Relaxed structures: Ta2MoAlN2

In Ta2MoAlN2, every Mo atom was replaced by Ti, V or Ru. Each began in the structure of Ta2MoAlN2, and the atoms and the lattice relaxed within its symmetry.

Ta2MoAlN2 (P4/nmm), relaxed in LDA (VASP):
{"group": "P4/nmm", "origin": 2, "cell": {"a": 3.044, "c": 15.423}, "sites": [["Al", "2c", 0.25, 0.25, 0.0497], ["Mo", "2c", 0.25, 0.25, 0.5488], ["N", "2c", 0.25, 0.25, 0.1904], ["N", "2c", 0.25, 0.25, 0.6894], ["Ta", "2c", 0.25, 0.25, 0.3316], ["Ta", "2c", 0.25, 0.25, 0.8373]]}

Ta2MoAlN2 (P4/nmm), relaxed in OFR2 (VASP):
{"group": "P4/nmm", "origin": 2, "cell": {"a": 3.062, "c": 15.541}, "sites": [["Al", "2c", 0.25, 0.25, 0.0481], ["Mo", "2c", 0.25, 0.25, 0.5486], ["N", "2c", 0.25, 0.25, 0.1903], ["N", "2c", 0.25, 0.25, 0.6908], ["Ta", "2c", 0.25, 0.25, 0.3323], ["Ta", "2c", 0.25, 0.25, 0.8404]]}

Ta2MoAlN2 (P4/nmm), relaxed in HSE03 (our DFT code):
{"group": "P4/nmm", "origin": 2, "cell": {"a": 3.061, "c": 15.528}, "sites": [["Al", "2c", 0.25, 0.25, 0.0494], ["Mo", "2c", 0.25, 0.25, 0.5482], ["N", "2c", 0.25, 0.25, 0.1908], ["N", "2c", 0.25, 0.25, 0.6897], ["Ta", "2c", 0.25, 0.25, 0.3325], ["Ta", "2c", 0.25, 0.25, 0.8383]]}

Ta2TiAlN2 (P4/nmm), relaxed in r2SCAN (our DFT code):
{"group": "P4/nmm", "origin": 2, "cell": {"a": 3.048, "c": 15.976}, "sites": [["Al", "2c", 0.25, 0.25, 0.0488], ["N", "2c", 0.25, 0.25, 0.1879], ["N", "2c", 0.25, 0.25, 0.6965], ["Ta", "2c", 0.25, 0.25, 0.3278], ["Ta", "2c", 0.25, 0.25, 0.8404], ["Ti", "2c", 0.25, 0.25, 0.5522]]}

Ta2TiAlN2 (P4/nmm), relaxed in HSE06 (our DFT code):
{"group": "P4/nmm", "origin": 2, "cell": {"a": 3.036, "c": 16.053}, "sites": [["Al", "2c", 0.25, 0.25, 0.05], ["N", "2c", 0.25, 0.25, 0.1886], ["N", "2c", 0.25, 0.25, 0.697], ["Ta", "2c", 0.25, 0.25, 0.3275], ["Ta", "2c", 0.25, 0.25, 0.8387], ["Ti", "2c", 0.25, 0.25, 0.5527]]}

Ta2TiAlN2 (P4/nmm), relaxed in HSE03 (our DFT code):
{"group": "P4/nmm", "origin": 2, "cell": {"a": 3.038, "c": 16.07}, "sites": [["Al", "2c", 0.25, 0.25, 0.0502], ["N", "2c", 0.25, 0.25, 0.1888], ["N", "2c", 0.25, 0.25, 0.6967], ["Ta", "2c", 0.25, 0.25, 0.3276], ["Ta", "2c", 0.25, 0.25, 0.8382], ["Ti", "2c", 0.25, 0.25, 0.5526]]}

Ta2VAlN2 (P4/nmm), relaxed in LDA (VASP):
{"group": "P4/nmm", "origin": 2, "cell": {"a": 3.027, "c": 15.1}, "sites": [["Al", "2c", 0.25, 0.25, 0.0529], ["N", "2c", 0.25, 0.25, 0.1961], ["N", "2c", 0.25, 0.25, 0.6796], ["Ta", "2c", 0.25, 0.25, 0.3427], ["Ta", "2c", 0.25, 0.25, 0.8293], ["V", "2c", 0.25, 0.25, 0.5406]]}

Ta2VAlN2 (P4/nmm), relaxed in r2SCAN (our DFT code):
{"group": "P4/nmm", "origin": 2, "cell": {"a": 3.046, "c": 15.267}, "sites": [["Al", "2c", 0.25, 0.25, 0.0508], ["N", "2c", 0.25, 0.25, 0.1951], ["N", "2c", 0.25, 0.25, 0.6823], ["Ta", "2c", 0.25, 0.25, 0.3426], ["Ta", "2c", 0.25, 0.25, 0.8339], ["V", "2c", 0.25, 0.25, 0.5412]]}

Ta2VAlN2 (P4/nmm), relaxed in OFR2 (VASP):
{"group": "P4/nmm", "origin": 2, "cell": {"a": 3.042, "c": 15.269}, "sites": [["Al", "2c", 0.25, 0.25, 0.051], ["N", "2c", 0.25, 0.25, 0.1964], ["N", "2c", 0.25, 0.25, 0.682], ["Ta", "2c", 0.25, 0.25, 0.3431], ["Ta", "2c", 0.25, 0.25, 0.8332], ["V", "2c", 0.25, 0.25, 0.541]]}

Ta2VAlN2 (P4/nmm), relaxed in HSE06 (our DFT code):
{"group": "P4/nmm", "origin": 2, "cell": {"a": 3.036, "c": 15.276}, "sites": [["Al", "2c", 0.25, 0.25, 0.0524], ["N", "2c", 0.25, 0.25, 0.1966], ["N", "2c", 0.25, 0.25, 0.6816], ["Ta", "2c", 0.25, 0.25, 0.3434], ["Ta", "2c", 0.25, 0.25, 0.8314], ["V", "2c", 0.25, 0.25, 0.5408]]}

Ta2VAlN2 (P4/nmm), relaxed in HSE03 (our DFT code):
{"group": "P4/nmm", "origin": 2, "cell": {"a": 3.038, "c": 15.284}, "sites": [["Al", "2c", 0.25, 0.25, 0.0525], ["N", "2c", 0.25, 0.25, 0.1965], ["N", "2c", 0.25, 0.25, 0.6814], ["Ta", "2c", 0.25, 0.25, 0.3433], ["Ta", "2c", 0.25, 0.25, 0.831], ["V", "2c", 0.25, 0.25, 0.5409]]}

Ta2RuAlN2 (P4/nmm), unstable to distortion according to a learned potential, relaxed in r2SCAN (our DFT code):
{"group": "P4/nmm", "origin": 2, "cell": {"a": 2.952, "c": 17.315}, "sites": [["Al", "2c", 0.25, 0.25, 0.0612], ["N", "2c", 0.25, 0.25, 0.2172], ["N", "2c", 0.25, 0.25, 0.6747], ["Ru", "2c", 0.25, 0.25, 0.5518], ["Ta", "2c", 0.25, 0.25, 0.3442], ["Ta", "2c", 0.25, 0.25, 0.8175]]}

Ta2RuAlN2 (P4/nmm), unstable to distortion according to a learned potential, relaxed in HSE06 (our DFT code):
{"group": "P4/nmm", "origin": 2, "cell": {"a": 2.948, "c": 17.27}, "sites": [["Al", "2c", 0.25, 0.25, 0.0628], ["N", "2c", 0.25, 0.25, 0.2186], ["N", "2c", 0.25, 0.25, 0.6735], ["Ru", "2c", 0.25, 0.25, 0.5519], ["Ta", "2c", 0.25, 0.25, 0.3452], ["Ta", "2c", 0.25, 0.25, 0.8151]]}

Ta2RuAlN2 (P4/nmm), unstable to distortion according to a learned potential, relaxed in HSE03 (our DFT code):
{"group": "P4/nmm", "origin": 2, "cell": {"a": 2.949, "c": 17.278}, "sites": [["Al", "2c", 0.25, 0.25, 0.0627], ["N", "2c", 0.25, 0.25, 0.2185], ["N", "2c", 0.25, 0.25, 0.6735], ["Ru", "2c", 0.25, 0.25, 0.5519], ["Ta", "2c", 0.25, 0.25, 0.3451], ["Ta", "2c", 0.25, 0.25, 0.8151]]}
